RbHgAuS2 (Cmme)

This crystal was built from RbMgAuTe2 (Cmme) by replacing Te by S, then replacing Mg by Hg.

The geometry is from HSE06 (our DFT code, 420 eV cutoff) under symmetry constraints. Values from r2SCAN (our DFT code), r2SCAN+SOC (our DFT code) and the machine-learned potential MACE-MPA-0 follow a separate relaxation.

Computing times, on virtual CPUs of a shared AMD EPYC server
Method | k-points | One run
HSE06 (our DFT code) | 5×5×5 | 50 s on 6 CPUs
r2SCAN (our DFT code) | 5×5×5 | 71 s on 1 CPU
r2SCAN+SOC (our DFT code) | 5×5×5 | 72 s on 2 CPUs
MVS (VASP) | 5×5×5 | not given
RS-DDH (VASP) | 3×3×3 | not given
MACE-MPA-0 | n/a | under 1 s on 1 CPU
One run is the wall time to compute the 10-atom cell from scratch, at fixed geometry with those k-points, plus any analysis of its bands, orbitals and charges, which differs between methods. One run of RS-DDH (VASP) leaves out the run for its permittivity.

A machine-learned potential finds that this structure, once disturbed, distorts and gains at least 15 meV per atom. The formation energy's elemental references include the S8 molecule.

The crystal is orthorhombic (Cmme). Its primitive cell in fractional coordinates:
a, b, c = 7.661, 7.661, 6.105 Å; α, β, γ = 90°, 90°, 125.86°
Hg 0.25 0.25 0
Hg 0.75 0.75 0
Rb 0.75 0.25 0.2617
Rb 0.25 0.75 0.7383
S 0.8921 0.1079 0.7911
S 0.1079 0.8921 0.2089
S 0.6079 0.3921 0.7911
S 0.3921 0.6079 0.2089
Au 0 0 0.5
Au 0.5 0.5 0.5

At 0 K, HSE06 finds it unstable, with imaginary vibration at the zone centre (down to 25i cm⁻¹).

Property | HSE06 | r2SCAN | r2SCAN+SOC | MACE-MPA-0
Band gap (eV) | 2.25 | 1.68 | 1.67 | n/a
Formation energy (eV/atom) | −0.579 | −0.625 | −0.627 | −0.505
Volume per atom (Å³) | 29.04 | 28.04 | 27.95 | 30.31
Harmonic-mean electron mass (m_e) | n/a | 0.456 | 0.467 | n/a
Harmonic-mean hole mass (m_e) | n/a | 0.76 | 0.76 | n/a
Highest TO phonon at Γ (cm⁻¹) | 335 | 333 | n/a | 327

In HSE06 the gap is indirect. Local-orbital vdW-DF-C09 in the program SIESTA disagrees on the volume per atom, giving 25.21 Å³.